Computed properties of Zr3NbV4Ge4 (I4mm)

Zr3NbV4Ge4 was modelled from HfVGe (P4/nmm) by replacing 75% of the Hf by Zr in an ordered pattern, then replacing Hf by Nb.

The geometry is from r2SCAN (our DFT code, 500 eV cutoff) under symmetry constraints. Values from PBEsol (our DFT code), the machine-learned potential PET-MAD-S 1.6 and SOGGA (VASP) follow a separate relaxation.

Computing times, on virtual CPUs of a shared AMD EPYC server
Method | k-points | One run
r2SCAN (our DFT code) | 7×7×7 | 1.7 min on 1 CPU
PBEsol (our DFT code) | 7×7×7 | 65 s on 1 CPU
SOGGA (VASP) | 7×7×7 | not given
r2SCAN+D3(BJ)-ATM (our DFT code) | 7×7×7 | 2.9 min on 2 CPUs
PET-MAD-S 1.6 | n/a | under 1 s on 1 CPU
One run is the wall time to compute the 12-atom cell from scratch, at fixed geometry with those k-points, plus any analysis of its bands, orbitals and charges, which differs between methods.

SOGGA is a GGA for solids, which keeps the gradient expansion to second order. The density of states is a broadened average over interpolated bands, and can be 20% or more from the value at the Fermi level itself.

Property | r2SCAN | PBEsol | PET-MAD-S 1.6 | SOGGA
Formation energy (eV/atom) | −0.694 | −0.679 | −0.691 | −0.713
Volume per atom (Å³) | 16.43 | 16.04 | 16.49 | 15.94
Bulk modulus (GPa) | n/a | 170 | 144 | n/a
Density of states within 0.4 eV of E_F (states/eV per atom) | 0.46 | 0.51 | n/a | 0.51
Shear modulus (GPa) | n/a | 75 | 55 | n/a
Debye temperature from elasticity (K) | n/a | 419 | 362 | n/a
Highest phonon at Γ (cm⁻¹) | 318 | 317 | 300 | n/a

It has no band gap in r2SCAN, and the states at the Fermi level are mainly V d and Zr d.

At 0 K, r2SCAN finds no imaginary vibration at the zone centre.

The crystal is tetragonal (I4mm). Its primitive cell in extended XYZ format, in Å:
12
Lattice="-3.6794 3.6794 0 -3.6794 -3.6794 0 3.6794 0 7.284" pbc="T T T"
V 0 3.673 7.276
V 0 0.006 7.276
V -1.833 1.84 7.276
V 1.833 1.84 7.276
Ge 1.84 0 5.462
Ge -1.84 0 5.462
Ge -3.679 -1.84 1.792
Ge -3.679 1.84 1.827
Zr -5.519 0 2.65
Zr -1.84 0 2.65
Zr 0 1.84 4.662
Nb 0 -1.84 4.663